Relaxed structures from a DFT study of Nb on Si's site in Si (Fd-3m)

They can include metastable forms and reference structures, such as a clean host or a free molecule. Learned potentials proposed many of the starting structures, and made any amorphous part.

A periodic cell (NbSi127, atomic moments summing to 0.6 μB), relaxed in r2SCAN:
128
Lattice="10.8887 -10.8887 0 10.8887 0 10.8887 0 -10.8887 10.8887" pbc="T T T"
Si 7.469 -6.114 2.048
Si 4.785 -3.419 2.048
Si 10.114 -8.766 2.126
Si 2.147 -0.766 2.133
Si 11.556 -12.942 3.419
Si 8.815 -10.212 3.43
Si 6.119 -7.486 3.409
Si 3.401 -4.761 3.406
Si 10.206 -11.564 4.769
Si 12.935 -8.852 4.771
Si 7.468 -8.848 4.781
Si 4.759 -6.124 4.77
Si 10.212 -6.121 4.775
Si 2.037 -3.408 4.774
Si 7.492 -3.405 4.77
Si 4.784 -0.681 4.784
Si 11.566 -15.653 6.13
Si 8.849 -12.93 6.128
Si 14.29 -12.929 6.127
Si 6.124 -10.213 6.13
Si 11.569 -10.208 6.128
Si 3.402 -7.488 6.132
Si 8.846 -7.489 6.127
Si 6.124 -4.765 6.127
Si 10.208 -14.291 7.49
Si 7.488 -11.571 7.489
Si 12.93 -11.569 7.489
Si 4.78 -8.847 7.479
Si 10.208 -8.847 7.489
Si 15.652 -8.846 7.489
Si 2.038 -6.12 7.485
Si 7.489 -6.123 7.488
Si 12.932 -6.125 7.491
Si 4.759 -3.406 7.487
Si 10.211 -3.41 7.486
Si 7.468 -0.682 7.479
Si 11.555 -18.361 8.837
Si 6.129 -12.931 8.85
Si 11.57 -12.931 8.85
Si 17.006 -12.932 8.85
Si 3.434 -10.212 8.829
Si 8.848 -10.209 8.85
Si 14.29 -10.207 8.849
Si 11.568 -7.485 8.85
Si 8.848 -15.653 8.851
Si 14.29 -15.656 8.853
Si 6.129 -7.485 8.85
Si 8.846 -4.762 8.853
Si 2.131 -8.767 10.133
Si 10.109 -0.763 10.13
Si 10.205 -17.012 10.217
Si 7.488 -14.293 10.211
Si 12.93 -14.293 10.212
Si 4.774 -11.57 10.212
Si 10.209 -11.57 10.211
Si 15.649 -11.569 10.212
Si 7.489 -8.847 10.212
Si 12.929 -8.847 10.211
Si 18.365 -8.846 10.213
Si 4.779 -6.115 10.214
Si 10.209 -6.124 10.212
Si 15.652 -6.124 10.212
Si 7.466 -3.417 10.213
Si 12.935 -3.405 10.218
Nb 11.571 -21.11 11.581
Si 8.815 -18.35 11.57
Si 14.321 -18.353 11.577
Si 6.127 -15.654 11.57
Si 11.568 -15.652 11.573
Si 17.012 -15.654 11.578
Si 3.44 -12.958 11.571
Si 19.701 -12.955 11.576
Si 8.848 -12.931 11.571
Si 14.289 -12.931 11.573
Si 6.131 -10.21 11.574
Si 11.57 -10.208 11.572
Si 17.007 -10.208 11.574
Si 8.849 -7.486 11.573
Si 14.29 -7.485 11.572
Si 11.569 -4.764 11.573
Si 12.932 -17.012 12.93
Si 10.207 -14.292 12.935
Si 15.649 -14.293 12.935
Si 7.49 -11.571 12.936
Si 12.929 -11.57 12.935
Si 18.364 -11.571 12.936
Si 4.774 -8.847 12.935
Si 10.21 -8.848 12.935
Si 15.648 -8.846 12.935
Si 7.489 -6.125 12.935
Si 12.93 -6.125 12.935
Si 10.205 -3.404 12.929
Si 14.327 -21.093 14.323
Si 11.582 -18.363 14.31
Si 17.018 -18.374 14.297
Si 8.848 -15.657 14.295
Si 14.288 -15.653 14.297
Si 19.738 -15.652 14.296
Si 6.131 -12.932 14.298
Si 11.568 -12.93 14.296
Si 17.008 -12.931 14.297
Si 8.849 -10.208 14.296
Si 14.29 -10.209 14.297
Si 11.57 -7.486 14.296
Si 15.653 -17.013 15.656
Si 12.929 -14.291 15.658
Si 18.374 -14.291 15.656
Si 10.207 -11.571 15.658
Si 15.649 -11.57 15.659
Si 7.489 -8.847 15.658
Si 12.93 -8.847 15.658
Si 10.208 -6.126 15.658
Si 17.015 -21.093 17.019
Si 14.292 -18.374 17.018
Si 19.738 -18.376 17.019
Si 11.573 -15.654 17.018
Si 17.014 -15.652 17.017
Si 8.848 -12.929 17.022
Si 14.287 -12.929 17.02
Si 11.569 -10.209 17.016
Si 18.375 -17.014 18.379
Si 15.652 -14.29 18.379
Si 12.931 -11.563 18.38
Si 10.206 -8.854 18.378
Si 19.702 -21.092 19.716
Si 17.011 -18.373 19.738
Si 14.292 -15.652 19.74
Si 11.581 -12.945 19.728

A periodic cell (NbSi53, charge +1), relaxed in HSE06:
54
Lattice="8.1665 -8.1665 0 8.1665 0 8.1665 0 -8.1665 8.1665" pbc="T T T"
Nb 8.382 -7.947 1.219
Si 7.439 -5.858 2.097
Si 4.764 -3.402 2.057
Si 2.306 -0.731 2.096
Si 8.877 -10.194 3.381
Si 6.138 -7.451 3.381
Si 3.397 -4.769 3.409
Si 7.52 -8.811 4.729
Si 4.726 -6.125 4.795
Si 10.221 -6.113 4.763
Si 2.04 -3.441 4.795
Si 7.477 -3.389 4.769
Si 4.778 -0.689 4.767
Si 6.149 -10.182 6.083
Si 11.569 -10.211 6.119
Si 8.864 -7.47 6.124
Si 6.121 -4.763 6.121
Si 8.853 -13.012 6.2
Si 3.32 -7.474 6.199
Si 7.489 -0.68 7.281
Si 7.512 -11.54 7.441
Si 4.791 -8.818 7.44
Si 10.22 -8.841 7.47
Si 7.492 -6.113 7.468
Si 12.926 -6.119 7.46
Si 4.726 -3.438 7.472
Si 10.216 -3.411 7.46
Si 1.777 -6.384 7.7
Si 11.484 -13.015 8.808
Si 6.083 -12.856 8.774
Si 3.477 -10.25 8.774
Si 8.856 -10.195 8.836
Si 14.308 -10.193 8.789
Si 6.138 -7.476 8.835
Si 11.576 -7.472 8.832
Si 8.861 -4.759 8.831
Si 10.247 -11.546 10.165
Si 7.498 -8.833 10.188
Si 12.961 -8.825 10.164
Si 4.785 -6.088 10.166
Si 10.215 -6.118 10.193
Si 7.507 -3.374 10.164
Si 14.313 -12.901 11.539
Si 11.6 -10.184 11.539
Si 11.657 -15.588 11.613
Si 8.915 -12.84 11.615
Si 6.142 -10.192 11.559
Si 8.855 -7.478 11.558
Si 12.954 -11.546 12.894
Si 10.242 -8.825 12.897
Si 7.506 -6.093 12.896
Si 14.272 -15.603 14.228
Si 8.901 -10.229 14.228
Si 11.594 -12.908 14.266

A periodic cell (NbSi53, net moment 1 μB), relaxed in HSE06:
54
Lattice="8.1665 -8.1665 0 8.1665 0 8.1665 0 -8.1665 8.1665" pbc="T T T"
Nb 8.536 -7.791 1.167
Si 4.772 -3.39 2.04
Si 7.432 -5.835 2.136
Si 2.31 -0.744 2.144
Si 8.876 -10.212 3.365
Si 6.137 -7.461 3.353
Si 3.403 -4.766 3.39
Si 7.527 -8.811 4.7
Si 4.735 -6.14 4.764
Si 10.224 -6.11 4.764
Si 2.029 -3.443 4.774
Si 7.487 -3.364 4.795
Si 4.797 -0.681 4.79
Si 6.154 -10.176 6.066
Si 11.559 -10.22 6.11
Si 8.859 -7.473 6.114
Si 6.115 -4.774 6.109
Si 8.848 -12.99 6.17
Si 3.344 -7.48 6.169
Si 7.505 -11.534 7.439
Si 4.795 -8.827 7.441
Si 7.441 -0.72 7.401
Si 10.214 -8.843 7.466
Si 7.49 -6.118 7.467
Si 12.94 -6.121 7.464
Si 4.676 -3.492 7.46
Si 10.214 -3.394 7.464
Si 1.842 -6.316 7.635
Si 14.243 -10.26 8.735
Si 11.476 -13.022 8.816
Si 6.096 -12.86 8.787
Si 3.466 -10.231 8.791
Si 8.852 -10.195 8.84
Si 6.136 -7.481 8.84
Si 11.577 -7.476 8.825
Si 8.858 -4.756 8.827
Si 12.964 -8.849 10.136
Si 7.484 -3.373 10.14
Si 10.235 -11.55 10.178
Si 7.497 -8.835 10.196
Si 4.778 -6.102 10.178
Si 10.213 -6.122 10.185
Si 14.312 -12.902 11.535
Si 11.602 -10.183 11.536
Si 11.665 -15.601 11.637
Si 8.904 -12.827 11.642
Si 6.141 -10.192 11.568
Si 8.856 -7.477 11.562
Si 12.948 -11.552 12.894
Si 10.226 -8.843 12.903
Si 7.487 -6.11 12.903
Si 14.302 -15.636 14.275
Si 11.592 -12.908 14.28
Si 8.866 -10.192 14.28

A periodic cell (NbSi53, charge -1, net moment 2 μB), relaxed in HSE06:
54
Lattice="8.1665 -8.1665 0 8.1665 0 8.1665 0 -8.1665 8.1665" pbc="T T T"
Si 4.765 -3.401 2.012
Si 7.394 -6.025 2.134
Si 2.141 -0.776 2.135
Si 8.843 -10.228 3.421
Si 6.104 -7.487 3.42
Si 3.408 -4.758 3.407
Si 7.489 -8.841 4.754
Si 4.751 -6.144 4.765
Si 10.207 -6.126 4.756
Si 2.021 -3.416 4.766
Si 7.509 -3.388 4.764
Si 4.778 -0.658 4.764
Si 8.856 -12.934 6.125
Si 6.127 -10.204 6.122
Si 11.575 -10.212 6.109
Si 3.398 -7.473 6.124
Si 8.848 -7.485 6.127
Si 6.12 -4.757 6.109
Si 2.064 -6.1 7.438
Si 7.456 -0.712 7.426
Si 7.492 -11.569 7.471
Si 10.216 -8.852 7.473
Si 4.761 -8.838 7.471
Si 7.48 -6.117 7.472
Si 12.935 -6.13 7.473
Si 4.763 -3.403 7.478
Si 10.205 -3.4 7.472
Si 6.116 -12.919 8.833
Si 11.571 -12.927 8.806
Si 3.414 -10.217 8.832
Si 8.848 -10.208 8.845
Si 14.287 -10.213 8.807
Si 6.125 -7.485 8.844
Si 11.569 -7.484 8.844
Si 8.848 -4.763 8.844
Nb 8.837 -15.665 8.971
Si 10.216 -11.576 10.186
Si 7.484 -8.849 10.205
Si 12.943 -8.848 10.185
Si 4.754 -6.118 10.185
Si 10.212 -6.12 10.205
Si 7.483 -3.392 10.186
Si 11.59 -15.645 11.586
Si 8.857 -12.909 11.586
Si 14.294 -12.931 11.553
Si 6.122 -10.212 11.573
Si 11.57 -10.203 11.553
Si 8.848 -7.485 11.57
Si 12.932 -11.567 12.913
Si 10.215 -8.847 12.922
Si 7.485 -6.119 12.922
Si 14.295 -15.657 14.287
Si 11.57 -12.931 14.289
Si 8.845 -10.205 14.288

A periodic cell (NbSi53, charge +1), relaxed in DD-RSH-CAM:
54
Lattice="8.1665 -8.1665 0 8.1665 0 8.1665 0 -8.1665 8.1665" pbc="T T T"
Nb 8.378 -7.952 1.226
Si 7.442 -5.858 2.095
Si 4.764 -3.402 2.058
Si 2.306 -0.728 2.094
Si 8.879 -10.193 3.379
Si 6.139 -7.45 3.38
Si 3.396 -4.77 3.41
Si 7.521 -8.81 4.726
Si 4.725 -6.125 4.796
Si 10.22 -6.113 4.763
Si 2.04 -3.443 4.796
Si 7.477 -3.388 4.769
Si 4.778 -0.689 4.767
Si 6.15 -10.181 6.081
Si 11.569 -10.211 6.12
Si 8.864 -7.47 6.124
Si 6.12 -4.763 6.121
Si 8.854 -13.015 6.203
Si 3.316 -7.473 6.203
Si 7.492 -0.677 7.284
Si 7.514 -11.539 7.44
Si 4.792 -8.817 7.439
Si 10.22 -8.841 7.47
Si 7.492 -6.113 7.468
Si 12.925 -6.12 7.46
Si 4.726 -3.439 7.472
Si 10.215 -3.411 7.459
Si 1.767 -6.393 7.707
Si 11.48 -13.018 8.804
Si 6.083 -12.855 8.773
Si 3.478 -10.25 8.772
Si 8.857 -10.195 8.836
Si 14.309 -10.192 8.788
Si 6.138 -7.476 8.835
Si 11.576 -7.472 8.832
Si 8.861 -4.759 8.832
Si 10.249 -11.547 10.163
Si 7.499 -8.833 10.188
Si 12.962 -8.825 10.164
Si 4.784 -6.086 10.164
Si 10.214 -6.119 10.192
Si 7.508 -3.373 10.163
Si 14.314 -12.901 11.538
Si 11.6 -10.184 11.539
Si 11.658 -15.587 11.613
Si 8.917 -12.839 11.615
Si 6.142 -10.191 11.56
Si 8.855 -7.477 11.559
Si 12.953 -11.546 12.893
Si 10.243 -8.824 12.897
Si 7.507 -6.092 12.896
Si 14.273 -15.603 14.228
Si 8.901 -10.228 14.228
Si 11.594 -12.908 14.266

A periodic cell (NbSi53, net moment 1 μB), relaxed in DD-RSH-CAM:
54
Lattice="8.1665 -8.1665 0 8.1665 0 8.1665 0 -8.1665 8.1665" pbc="T T T"
Nb 8.529 -7.798 1.177
Si 4.772 -3.39 2.039
Si 7.434 -5.834 2.134
Si 2.311 -0.742 2.143
Si 8.876 -10.211 3.364
Si 6.138 -7.461 3.352
Si 3.403 -4.766 3.391
Si 7.528 -8.811 4.699
Si 4.735 -6.141 4.765
Si 10.224 -6.111 4.765
Si 2.028 -3.444 4.774
Si 7.487 -3.364 4.796
Si 4.797 -0.68 4.791
Si 6.155 -10.175 6.065
Si 11.559 -10.22 6.11
Si 8.859 -7.473 6.115
Si 6.114 -4.774 6.108
Si 8.851 -12.994 6.174
Si 3.341 -7.476 6.172
Si 7.507 -11.534 7.437
Si 4.795 -8.825 7.438
Si 7.445 -0.716 7.401
Si 10.215 -8.844 7.465
Si 7.489 -6.118 7.466
Si 12.939 -6.122 7.463
Si 4.675 -3.493 7.461
Si 10.213 -3.394 7.463
Si 1.832 -6.326 7.644
Si 14.245 -10.258 8.732
Si 11.472 -13.026 8.811
Si 6.096 -12.859 8.784
Si 3.467 -10.231 8.788
Si 8.852 -10.195 8.84
Si 6.136 -7.481 8.84
Si 11.576 -7.476 8.826
Si 8.857 -4.756 8.828
Si 12.966 -8.849 10.135
Si 7.484 -3.372 10.139
Si 10.237 -11.551 10.175
Si 7.497 -8.835 10.197
Si 4.777 -6.1 10.175
Si 10.212 -6.122 10.185
Si 14.313 -12.901 11.535
Si 11.603 -10.183 11.535
Si 11.666 -15.599 11.637
Si 8.907 -12.826 11.643
Si 6.141 -10.192 11.569
Si 8.856 -7.477 11.564
Si 12.949 -11.552 12.893
Si 10.228 -8.842 12.903
Si 7.488 -6.108 12.903
Si 14.303 -15.635 14.275
Si 11.592 -12.908 14.28
Si 8.867 -10.19 14.28

A periodic cell (NbSi53, charge -1, net moment 2 μB), relaxed in DD-RSH-CAM:
54
Lattice="8.1665 -8.1665 0 8.1665 0 8.1665 0 -8.1665 8.1665" pbc="T T T"
Si 4.765 -3.401 2.011
Si 7.394 -6.024 2.133
Si 2.142 -0.776 2.135
Si 8.842 -10.228 3.421
Si 6.105 -7.488 3.419
Si 3.408 -4.758 3.407
Si 7.49 -8.841 4.755
Si 4.75 -6.145 4.765
Si 10.207 -6.127 4.757
Si 2.02 -3.417 4.766
Si 7.51 -3.388 4.764
Si 4.778 -0.656 4.763
Si 8.857 -12.936 6.126
Si 6.127 -10.203 6.122
Si 11.575 -10.212 6.109
Si 3.396 -7.472 6.125
Si 8.848 -7.485 6.128
Si 6.12 -4.757 6.109
Si 2.059 -6.106 7.442
Si 7.46 -0.707 7.429
Si 7.493 -11.569 7.47
Si 10.216 -8.853 7.473
Si 4.762 -8.837 7.47
Si 7.48 -6.116 7.472
Si 12.934 -6.131 7.472
Si 4.762 -3.403 7.477
Si 10.204 -3.401 7.471
Si 6.116 -12.919 8.83
Si 11.569 -12.929 8.803
Si 3.414 -10.217 8.83
Si 8.848 -10.208 8.845
Si 14.288 -10.212 8.805
Si 6.125 -7.485 8.845
Si 11.569 -7.484 8.845
Si 8.848 -4.763 8.845
Nb 8.836 -15.666 8.979
Si 10.217 -11.577 10.185
Si 7.485 -8.848 10.205
Si 12.943 -8.849 10.184
Si 4.754 -6.117 10.184
Si 10.212 -6.12 10.206
Si 7.482 -3.391 10.185
Si 11.59 -15.643 11.586
Si 8.858 -12.909 11.586
Si 14.294 -12.931 11.553
Si 6.121 -10.212 11.573
Si 11.57 -10.203 11.553
Si 8.848 -7.485 11.572
Si 12.932 -11.567 12.913
Si 10.215 -8.847 12.922
Si 7.484 -6.118 12.923
Si 14.296 -15.657 14.289
Si 11.57 -12.931 14.289
Si 8.845 -10.203 14.289
